Relaxed structures: Ca2VO4

In Ca2VO4, the spins of the V atoms were started parallel, alternating in sign from one plane of V to the next, or absent. Indices refer to the conventional cell of the ordered crystal (Pbam). The atoms, the lattice and the sizes of the moments relaxed in each state.

Ca2VO4 (Pbam), spins ferromagnetic, relaxed in PBEsol (GPAW):
{"group": "Pbam", "cell": {"a": 5.639, "b": 9.17, "c": 3.187}, "sites": [["Ca", "4g", 0.082, 0.3202, 0], ["O", "4g", 0.2168, 0.0498, 0], ["O", "4h", 0.1226, 0.8131, 0.5], ["V", "2b", 0, 0, 0.5]]}

Ca2VO4 (Pbam), spins alternating (010) planes, relaxed in r2SCAN (VASP):
{"group": "Pbam", "cell": {"a": 5.672, "b": 9.242, "c": 3.196}, "sites": [["Ca", "4g", 0.0807, 0.6797, 0], ["O", "4g", 0.2165, 0.95, 0], ["O", "4h", 0.1221, 0.185, 0.5], ["V", "2b", 0, 0, 0.5]]}

Ca2VO4 (Pbam), spins alternating (010) planes, relaxed in PBEsol (GPAW):
{"group": "Pbam", "cell": {"a": 5.639, "b": 9.17, "c": 3.187}, "sites": [["Ca", "4g", 0.082, 0.6797, 0], ["O", "4g", 0.2169, 0.9502, 0], ["O", "4h", 0.1226, 0.1869, 0.5], ["V", "2b", 0, 0, 0.5]]}

Ca2VO4 (Pbam), no spin, relaxed in r2SCAN (VASP):
{"group": "Pbam", "cell": {"a": 5.705, "b": 9.299, "c": 3.132}, "sites": [["Ca", "4g", 0.0817, 0.3212, 0], ["O", "4g", 0.2219, 0.0505, 0], ["O", "4h", 0.1194, 0.816, 0.5], ["V", "2b", 0, 0, 0.5]]}

Ca2VO4 (Pbam), no spin, relaxed in PBEsol (GPAW):
{"group": "Pbam", "cell": {"a": 5.689, "b": 9.3, "c": 3.083}, "sites": [["Ca", "4g", 0.0826, 0.321, 0], ["O", "4g", 0.2226, 0.0497, 0], ["O", "4h", 0.1202, 0.8135, 0.5], ["V", "2b", 0, 0, 0.5]]}
